Relaxed structures: Au3Ag3In2

Films of Au3Ag3In2 with (11-20) faces were cut to different thicknesses. Each has the bulk's composition, and bare surfaces. The in-plane lattice was held at the bulk's, and all atoms relaxed.

The (11-20) surface of Au3Ag3In2 (P3m1), 4.4 Å film, relaxed in PBEsol:
24
Lattice="19.7754 0 0 0 5.1093 0 0 0 15.9498" pbc="T T F"
In 8.262 2.926 6.246
In 11.216 3.799 6.304
Ag 13.933 2.612 6.612
Ag 3.554 2.661 6.624
Au 18.618 2.656 6.613
Au 16.29 4.148 6.607
Ag 1.167 4.209 6.621
Au 5.876 4.234 6.597
Ag 13.996 0.015 7.975
Ag 3.51 0.086 7.975
Au 18.637 0.111 7.975
In 8.457 0.374 7.975
In 11.523 1.29 7.975
Au 5.888 1.648 7.975
Au 16.268 1.611 7.975
Ag 1.193 1.686 7.975
Ag 13.933 2.612 9.338
Ag 3.554 2.661 9.326
Au 18.618 2.656 9.337
Au 16.29 4.148 9.342
Ag 1.167 4.209 9.329
Au 5.876 4.234 9.352
In 11.216 3.799 9.646
In 8.262 2.926 9.703

The (11-20) surface of Au3Ag3In2 (P3m1), 5.9 Å film, relaxed in PBEsol:
32
Lattice="19.7754 0 0 0 5.1093 0 0 0 17.4247" pbc="T T F"
In 8.276 2.707 6.046
In 11.311 4.057 6.124
Ag 13.762 2.644 6.723
Ag 3.598 2.685 6.749
Ag 1.23 4.198 6.753
Au 18.602 2.75 6.927
Au 16.167 4.096 6.921
Au 5.997 4.129 6.956
Au 18.62 0.194 7.639
Au 16.15 1.544 7.631
Au 6.046 1.571 7.557
In 11.323 1.518 7.82
Ag 3.586 0.115 7.918
In 8.527 0.122 7.858
Ag 13.779 0.055 7.897
Ag 1.229 1.679 7.907
Ag 13.779 2.609 9.528
Ag 3.586 2.67 9.507
Ag 1.229 4.234 9.517
In 8.527 2.676 9.566
In 11.323 4.073 9.604
Au 18.62 2.748 9.786
Au 16.15 4.099 9.794
Au 6.046 4.125 9.867
Au 18.602 0.195 10.498
Au 16.167 1.541 10.504
Au 5.997 1.574 10.469
Ag 3.598 0.13 10.676
Ag 13.762 0.089 10.702
Ag 1.23 1.643 10.671
In 11.311 1.502 11.301
In 8.276 0.153 11.379

The (11-20) surface of Au3Ag3In2 (P3m1), 7.4 Å film, relaxed in PBEsol:
40
Lattice="19.7754 0 0 0 5.1093 0 0 0 18.8996" pbc="T T F"
In 5.55 1.3 5.447
In 11.643 4.281 6.211
Au 6.005 3.953 6.569
Ag 3.526 2.746 6.691
Ag 14.034 2.773 6.677
Au 16.362 4.297 6.74
Ag 1.28 4.364 6.712
Au 18.732 2.821 6.755
In 8.506 4.827 7.543
In 11.447 1.723 7.689
Au 16.341 1.77 7.933
Ag 3.714 0.157 7.968
Ag 13.979 0.194 7.951
Au 18.739 0.238 7.957
Ag 1.311 1.795 7.988
Au 6.316 1.639 8.085
In 8.768 2.407 9.45
Ag 3.721 2.633 9.45
Ag 14.003 2.695 9.45
Au 18.739 2.723 9.45
Au 6.053 4.263 9.45
In 11.558 4.311 9.45
Ag 1.371 4.383 9.45
Au 16.325 4.422 9.45
Au 6.316 1.639 10.815
Ag 3.714 0.157 10.932
Ag 13.979 0.194 10.948
Au 18.739 0.238 10.943
Ag 1.311 1.795 10.912
Au 16.341 1.77 10.967
In 11.447 1.723 11.211
In 8.506 4.827 11.356
Au 18.732 2.821 12.145
Ag 3.526 2.746 12.208
Ag 14.034 2.773 12.222
Au 16.362 4.297 12.16
Ag 1.28 4.364 12.188
Au 6.005 3.953 12.331
In 11.643 4.281 12.688
In 5.55 1.3 13.453
